TiNiCl6 (P-31m)

This crystal was modelled from MnNiCl6 (P-31m) by replacing Mn by Ti.

VASP relaxed the cell in r2SCAN+rVV10, with PBE PAW potentials (Cl, Ti_sv, Ni), a 500 eV cutoff, Gaussian smearing of 0.1 eV. That geometry also served for the hybrid HSE06 (VASP) and the hybrid PBE0 (VASP). A copy was also relaxed with rev-vdW-DF2 (VASP).

Computing times, on virtual CPUs of a shared Intel Xeon server
Method | k-points | One run
r2SCAN+rVV10 (VASP) | 7×7×6 | not given
rev-vdW-DF2 (VASP) | 7×7×6 | not given
PBE0 (VASP) | 4×4×4 | not given
HSE06 (VASP) | 6×6×6 | not given
PBEsol+DMFT (w2dynamics) | 6×6×6 | 15 min on 8 CPUs
One run is the wall time to compute the 8-atom cell from scratch, at fixed geometry with those k-points, plus any analysis of its bands, orbitals and charges, which differs between methods. HSE06 (VASP) takes its exact exchange from every second k-point along each axis. DMFT's k-points and times are for primitive cells, which can have fewer atoms, and one run covers its bands and all the iterations of its loop.

PBE0 is a global hybrid on PBE. PBE0 typically makes a semiconductor's gap 0.5 eV too wide. The spins were started parallel, and another order may lie lower.

Trigonal, P-31m (No. 162), with a = 6.073 Å, c = 5.769 Å
Cl 6k (0, 0.3076, 0.254)
Ti 1b (0, 0, 1/2)
Ni 1a (0, 0, 0)

Property | r2SCAN+rVV10 | HSE06 | rev-vdW-DF2 | PBE0
Band gap (eV) | 1.90 | 3.21 | 0.93 | 3.93
Formation energy (eV/atom) | −1.547 | n/a | −1.341 | n/a
Spin moment per atom (μB) | 0.25 | 0.25 | 0.25 | 0.25
Volume per atom (Å³) | 23.04 | n/a | 22.92 | n/a
Harmonic-mean electron mass (m_e) | 3.149 | n/a | 2.945 | n/a

In r2SCAN+rVV10 the valence edge is mainly Cl p and Ni d; the conduction edge is mainly Ti d and Ni d. Dynamical mean-field theory (PBEsol+DMFT in w2dynamics; U = 8.9 eV and J = 0.93 eV on Ni d; a static U of 4 eV on Cl p) describes the paramagnet at 600 K. Such results depend on U and J, and a gap is typically 0.6 eV off. The paramagnet is an insulator, whose states are 30% Ni d just below the gap and 1% just above. It has a gap of about 1.8 eV and unscreened d moments of up to 1.8 μB.